BaSrTaSnO6 (P4/mmm)

BaSrTaSnO6 was derived from Ba2TaSnO6 (P4/mmm; itself made from BaSnO3 by substitution) by making a 2 + 2 superlattice of Ba and Sr (001) planes.

How was it computed?
We optimised the atoms and lattice with plane-wave r2SCAN in VASP, keeping the symmetry. For comparison we relaxed it with the machine-learned potential MACE-MPA-0.

Computing times, on virtual CPUs of a shared Intel Xeon server
Method | k-points | One run
r2SCAN (VASP) | 7×7×2 | not given
r2SCAN (GPAW) | 7×7×2 | 35 min on 8 CPUs
SCAN (VASP) | 7×7×2 | not given
MACE-MPA-0 | n/a | 1.7 s on 1 CPU
One run is the wall time to compute the 20-atom cell from scratch, at fixed geometry with those k-points, plus any analysis of its bands, orbitals and charges, which differs between methods.

A machine-learned potential finds that this structure, once disturbed, distorts and gains at least 6 meV per atom. The density of states is a broadened average over interpolated bands, and can be 20% or more from the value at the Fermi level itself.

Where are the atoms?
The crystal is tetragonal, P4/mmm (No. 123), with a = 4.126 Å, c = 16.702 Å. Its sites are O 4i (0, 1/2, 0.2415), 2g (0, 0, 0.1265), 2g (0, 0, 0.3608), 2f (0, 1/2, 0), 2e (0, 1/2, 1/2); Sn 1a (0, 0, 0), 1b (0, 0, 1/2); Sr 2h (1/2, 1/2, 0.1208); Ba 2h (1/2, 1/2, 0.3753); Ta 2g (0, 0, 0.2442).

What is known of its stability?
At 0 K, MACE-MPA-0 finds a vibration that is very soft or unstable.

What does the calculation predict?
Property | r2SCAN | MACE-MPA-0
Formation energy (eV/atom) | −2.813 | −2.692
Volume per atom (Å³) | 14.22 | 14.55
Bulk modulus (GPa) | n/a | 96
Density of states within 0.4 eV of E_F (states/eV per atom) | 0.19 | n/a

It has no band gap in r2SCAN.